Crystal record: MnFeZnAl3 (I4/mmm)

This crystal was built from Fe2AgAl3 (P4/mmm) by replacing 50% of the Fe by Mn in an ordered pattern, then replacing Ag by Zn.

Method
Our DFT code relaxed the cell in PBEsol, with our DFT code's soft PAW datasets, plane waves to 420 eV, Gaussian smearing of 0.1 eV. A copy was also relaxed with the hybrid HSE06 (our DFT code).

Computing times, on virtual CPUs of a shared AMD EPYC server
Method | k-points | One run
PBEsol (our DFT code) | 8×8×8 | 89 s on 1 CPU
HSE06 (our DFT code) | 8×8×8 | 55 s on 16 CPUs
PBEsol+DMFT (w2dynamics) | 8×8×8 | not given
One run is the wall time to compute the 12-atom cell from scratch, at fixed geometry with those k-points, plus any analysis of its bands, orbitals and charges, which differs between methods. DMFT's k-points and times are for primitive cells, which can have fewer atoms, and one run covers its bands and all the iterations of its loop.

The formation energy's elemental references include antiferromagnetic fcc Mn. HSE06 tends to make a metal's bands too wide and its moments too large, so a GGA is often nearer to measurement. Bulk MnFeZnAl3 was computed with parallel spins. At its relaxed geometry under PBEsol, the lower of two antiparallel starts ends within 15 meV per magnetic atom, so the true order is left open.

Structure
data_MnFeZnAl3
_symmetry_space_group_name_H-M 'I4/mmm'
_symmetry_Int_Tables_number 139
_cell_length_a 4.151
_cell_length_b 4.151
_cell_length_c 17.688
_cell_angle_alpha 90
_cell_angle_beta 90
_cell_angle_gamma 90
loop_
_atom_site_label
_atom_site_fract_x
_atom_site_fract_y
_atom_site_fract_z
Al1 0 0.5 0.25
Al2 0 0.5 0.0964
Mn1 0 0 0.1704
Fe1 0 0 0.3294
Zn1 0 0 0
Zn2 0 0 0.5

Properties
Formation energy (eV/atom): PBEsol gives −0.184
Spin moment per atom (μB): PBEsol gives 0.26, HSE06 gives 0.99
Volume per atom (Å³): PBEsol gives 12.70
Bulk modulus (GPa): PBEsol gives 138

It has no band gap in PBEsol, and the states at the Fermi level are mainly Mn d and Fe d. It has none in HSE06 either. r2SCAN in our DFT code has no result, as it relaxes the parent to another structure. r2SCAN in the program VASP has no result, as it relaxes the parent to another structure. Dynamical mean-field theory (PBEsol+DMFT in w2dynamics; U = 6.6 eV and J = 0.82 eV on Fe d; U = 6 eV and J = 0.76 eV on Mn d) describes the paramagnet at 600 K. Such results depend on U and J. The paramagnet is a metal whose quasiparticles are damped, so its mass enhancement is rough. It has a mass enhancement of 2.1 and unscreened d moments of up to 1.3 μB.

Stability
At 0 K, PBEsol finds no imaginary vibration at the zone centre, though the machine-learned potential PET-OMat-S finds it unstable, with imaginary vibration in a supercell of 48 atoms (down to 51i cm⁻¹).